Relaxed structures: Al5PAs4

Biaxial strain was applied to Al5PAs4 in the (0001) plane. Positive strain is tensile. Indices refer to the conventional cell of the ordered crystal (R3m). On the cubic axes of the simpler crystal in which P and As aren't told apart, (0001) is of the type {111}. The atoms and the rest of the lattice relaxed, so that the only stress is the imposed one.

Al5PAs4 (R3m), relaxed in PBEsol (VASP):
{"group": "R3m", "cell": {"a": 3.987, "c": 48.825}, "sites": [["Al", "3a", 0, 0, 0], ["Al", "3a", 0, 0, 0.1984], ["Al", "3a", 0, 0, 0.4008], ["Al", "3a", 0, 0, 0.5992], ["Al", "3a", 0, 0, 0.8016], ["As", "3a", 0, 0, 0.0503], ["As", "3a", 0, 0, 0.2488], ["As", "3a", 0, 0, 0.4511], ["As", "3a", 0, 0, 0.6496], ["P", "3a", 0, 0, 0.8502]]}

Al5PAs4 (R3m), relaxed in revTPSS (VASP):
{"group": "R3m", "cell": {"a": 3.991, "c": 48.881}, "sites": [["Al", "3a", 0, 0, 0], ["Al", "3a", 0, 0, 0.1985], ["Al", "3a", 0, 0, 0.4007], ["Al", "3a", 0, 0, 0.5993], ["Al", "3a", 0, 0, 0.8015], ["As", "3a", 0, 0, 0.0503], ["As", "3a", 0, 0, 0.2488], ["As", "3a", 0, 0, 0.4511], ["As", "3a", 0, 0, 0.6496], ["P", "3a", 0, 0, 0.8501]]}

Al5PAs4 (R3m), relaxed in vdW-DF-cx (SIESTA):
{"group": "R3m", "cell": {"a": 4.015, "c": 49.166}, "sites": [["Al", "3a", 0, 0, 0.1985], ["Al", "3a", 0, 0, 0.4007], ["Al", "3a", 0, 0, 0.5992], ["Al", "3a", 0, 0, 0.8015], ["Al", "3a", 0, 0, 0], ["As", "3a", 0, 0, 0.3504], ["As", "3a", 0, 0, 0.5489], ["As", "3a", 0, 0, 0.7512], ["As", "3a", 0, 0, 0.9497], ["P", "3a", 0, 0, 0.1499]]}

Al5PAs4 (R3m), -1% biaxial strain in the (0001) plane, relaxed in PBEsol (VASP):
{"group": "R3m", "cell": {"a": 3.947, "c": 49.096}, "sites": [["Al", "3a", 0, 0, 0.0002], ["Al", "3a", 0, 0, 0.1986], ["Al", "3a", 0, 0, 0.4009], ["Al", "3a", 0, 0, 0.5994], ["Al", "3a", 0, 0, 0.8017], ["As", "3a", 0, 0, 0.0502], ["As", "3a", 0, 0, 0.2486], ["As", "3a", 0, 0, 0.4509], ["As", "3a", 0, 0, 0.6494], ["P", "3a", 0, 0, 0.85]]}

Al5PAs4 (R3m), -1% biaxial strain in the (0001) plane, relaxed in revTPSS (VASP):
{"group": "R3m", "cell": {"a": 3.951, "c": 49.144}, "sites": [["Al", "3a", 0, 0, 0.1983], ["Al", "3a", 0, 0, 0.4006], ["Al", "3a", 0, 0, 0.5991], ["Al", "3a", 0, 0, 0.8014], ["Al", "3a", 0, 0, 0.9998], ["As", "3a", 0, 0, 0.3506], ["As", "3a", 0, 0, 0.5491], ["As", "3a", 0, 0, 0.7513], ["As", "3a", 0, 0, 0.9498], ["P", "3a", 0, 0, 0.15]]}

Al5PAs4 (R3m), -1% biaxial strain in the (0001) plane, relaxed in vdW-DF-cx (SIESTA):
{"group": "R3m", "cell": {"a": 3.975, "c": 49.427}, "sites": [["Al", "3a", 0, 0, 0.0002], ["Al", "3a", 0, 0, 0.1986], ["Al", "3a", 0, 0, 0.4009], ["Al", "3a", 0, 0, 0.5994], ["Al", "3a", 0, 0, 0.8017], ["As", "3a", 0, 0, 0.0502], ["As", "3a", 0, 0, 0.2487], ["As", "3a", 0, 0, 0.4509], ["As", "3a", 0, 0, 0.6494], ["P", "3a", 0, 0, 0.85]]}

Al5PAs4 (R3m), -0.5% biaxial strain in the (0001) plane, relaxed in PBEsol (VASP):
{"group": "R3m", "cell": {"a": 3.967, "c": 48.96}, "sites": [["Al", "3a", 0, 0, 0.0001], ["Al", "3a", 0, 0, 0.1985], ["Al", "3a", 0, 0, 0.4008], ["Al", "3a", 0, 0, 0.5993], ["Al", "3a", 0, 0, 0.8017], ["As", "3a", 0, 0, 0.0503], ["As", "3a", 0, 0, 0.2487], ["As", "3a", 0, 0, 0.451], ["As", "3a", 0, 0, 0.6495], ["P", "3a", 0, 0, 0.8501]]}

Al5PAs4 (R3m), -0.5% biaxial strain in the (0001) plane, relaxed in revTPSS (VASP):
{"group": "R3m", "cell": {"a": 3.971, "c": 49.012}, "sites": [["Al", "3a", 0, 0, 0.0001], ["Al", "3a", 0, 0, 0.1986], ["Al", "3a", 0, 0, 0.4008], ["Al", "3a", 0, 0, 0.5993], ["Al", "3a", 0, 0, 0.8016], ["As", "3a", 0, 0, 0.0503], ["As", "3a", 0, 0, 0.2488], ["As", "3a", 0, 0, 0.451], ["As", "3a", 0, 0, 0.6495], ["P", "3a", 0, 0, 0.8501]]}

Al5PAs4 (R3m), -0.5% biaxial strain in the (0001) plane, relaxed in vdW-DF-cx (SIESTA):
{"group": "R3m", "cell": {"a": 3.995, "c": 49.296}, "sites": [["Al", "3a", 0, 0, 0.0001], ["Al", "3a", 0, 0, 0.1985], ["Al", "3a", 0, 0, 0.4008], ["Al", "3a", 0, 0, 0.5993], ["Al", "3a", 0, 0, 0.8016], ["As", "3a", 0, 0, 0.0503], ["As", "3a", 0, 0, 0.2488], ["As", "3a", 0, 0, 0.451], ["As", "3a", 0, 0, 0.6495], ["P", "3a", 0, 0, 0.8501]]}

Al5PAs4 (R3m), +0.5% biaxial strain in the (0001) plane, relaxed in PBEsol (VASP):
{"group": "R3m", "cell": {"a": 4.007, "c": 48.694}, "sites": [["Al", "3a", 0, 0, 0.1984], ["Al", "3a", 0, 0, 0.4007], ["Al", "3a", 0, 0, 0.5992], ["Al", "3a", 0, 0, 0.8015], ["Al", "3a", 0, 0, 0.9999], ["As", "3a", 0, 0, 0.0504], ["As", "3a", 0, 0, 0.2489], ["As", "3a", 0, 0, 0.4512], ["As", "3a", 0, 0, 0.6497], ["P", "3a", 0, 0, 0.8502]]}

Al5PAs4 (R3m), +0.5% biaxial strain in the (0001) plane, relaxed in revTPSS (VASP):
{"group": "R3m", "cell": {"a": 4.011, "c": 48.753}, "sites": [["Al", "3a", 0, 0, 0.0001], ["Al", "3a", 0, 0, 0.1986], ["Al", "3a", 0, 0, 0.4008], ["Al", "3a", 0, 0, 0.5993], ["Al", "3a", 0, 0, 0.8016], ["As", "3a", 0, 0, 0.3503], ["As", "3a", 0, 0, 0.5489], ["As", "3a", 0, 0, 0.7511], ["As", "3a", 0, 0, 0.9496], ["P", "3a", 0, 0, 0.1498]]}

Al5PAs4 (R3m), +0.5% biaxial strain in the (0001) plane, relaxed in vdW-DF-cx (SIESTA):
{"group": "R3m", "cell": {"a": 4.035, "c": 49.037}, "sites": [["Al", "3a", 0, 0, 0.1984], ["Al", "3a", 0, 0, 0.4007], ["Al", "3a", 0, 0, 0.5992], ["Al", "3a", 0, 0, 0.8014], ["Al", "3a", 0, 0, 0.9999], ["As", "3a", 0, 0, 0.0504], ["As", "3a", 0, 0, 0.2489], ["As", "3a", 0, 0, 0.4512], ["As", "3a", 0, 0, 0.6497], ["P", "3a", 0, 0, 0.8502]]}

Al5PAs4 (R3m), +1% biaxial strain in the (0001) plane, relaxed in PBEsol (VASP):
{"group": "R3m", "cell": {"a": 4.027, "c": 48.564}, "sites": [["Al", "3a", 0, 0, 0.1983], ["Al", "3a", 0, 0, 0.4006], ["Al", "3a", 0, 0, 0.5991], ["Al", "3a", 0, 0, 0.8014], ["Al", "3a", 0, 0, 0.9998], ["As", "3a", 0, 0, 0.0505], ["As", "3a", 0, 0, 0.249], ["As", "3a", 0, 0, 0.4512], ["As", "3a", 0, 0, 0.6497], ["P", "3a", 0, 0, 0.8503]]}

Al5PAs4 (R3m), +1% biaxial strain in the (0001) plane, relaxed in revTPSS (VASP):
{"group": "R3m", "cell": {"a": 4.031, "c": 48.627}, "sites": [["Al", "3a", 0, 0, 0.1983], ["Al", "3a", 0, 0, 0.4006], ["Al", "3a", 0, 0, 0.5991], ["Al", "3a", 0, 0, 0.8014], ["Al", "3a", 0, 0, 0.9999], ["As", "3a", 0, 0, 0.0505], ["As", "3a", 0, 0, 0.249], ["As", "3a", 0, 0, 0.4512], ["As", "3a", 0, 0, 0.6498], ["P", "3a", 0, 0, 0.8503]]}

Al5PAs4 (R3m), +1% biaxial strain in the (0001) plane, relaxed in vdW-DF-cx (SIESTA):
{"group": "R3m", "cell": {"a": 4.056, "c": 48.91}, "sites": [["Al", "3a", 0, 0, 0.1983], ["Al", "3a", 0, 0, 0.4006], ["Al", "3a", 0, 0, 0.5991], ["Al", "3a", 0, 0, 0.8014], ["Al", "3a", 0, 0, 0.9999], ["As", "3a", 0, 0, 0.0505], ["As", "3a", 0, 0, 0.249], ["As", "3a", 0, 0, 0.4512], ["As", "3a", 0, 0, 0.6497], ["P", "3a", 0, 0, 0.8503]]}

Al5PAs4 (R3m), +1% biaxial strain in the (0001) plane, other dimensions held, relaxed in PBEsol (VASP):
{"group": "R3m", "cell": {"a": 4.027, "c": 48.825}, "sites": [["Al", "3a", 0, 0, 0.1984], ["Al", "3a", 0, 0, 0.4007], ["Al", "3a", 0, 0, 0.5991], ["Al", "3a", 0, 0, 0.8015], ["Al", "3a", 0, 0, 0.9999], ["As", "3a", 0, 0, 0.0504], ["As", "3a", 0, 0, 0.2489], ["As", "3a", 0, 0, 0.4512], ["As", "3a", 0, 0, 0.6497], ["P", "3a", 0, 0, 0.8502]]}

Al5PAs4 (R3m), +1% biaxial strain in the (0001) plane, other dimensions held, relaxed in revTPSS (VASP):
{"group": "R3m", "cell": {"a": 4.031, "c": 48.881}, "sites": [["Al", "3a", 0, 0, 0.1984], ["Al", "3a", 0, 0, 0.4006], ["Al", "3a", 0, 0, 0.5992], ["Al", "3a", 0, 0, 0.8014], ["Al", "3a", 0, 0, 0.9999], ["As", "3a", 0, 0, 0.0504], ["As", "3a", 0, 0, 0.249], ["As", "3a", 0, 0, 0.4512], ["As", "3a", 0, 0, 0.6497], ["P", "3a", 0, 0, 0.8502]]}

Al5PAs4 (R3m), +1% biaxial strain in the (0001) plane, other dimensions held, relaxed in vdW-DF-cx (SIESTA):
{"group": "R3m", "cell": {"a": 4.056, "c": 49.166}, "sites": [["Al", "3a", 0, 0, 0.1984], ["Al", "3a", 0, 0, 0.4007], ["Al", "3a", 0, 0, 0.5992], ["Al", "3a", 0, 0, 0.8014], ["Al", "3a", 0, 0, 0.9999], ["As", "3a", 0, 0, 0.0504], ["As", "3a", 0, 0, 0.249], ["As", "3a", 0, 0, 0.4512], ["As", "3a", 0, 0, 0.6497], ["P", "3a", 0, 0, 0.8502]]}
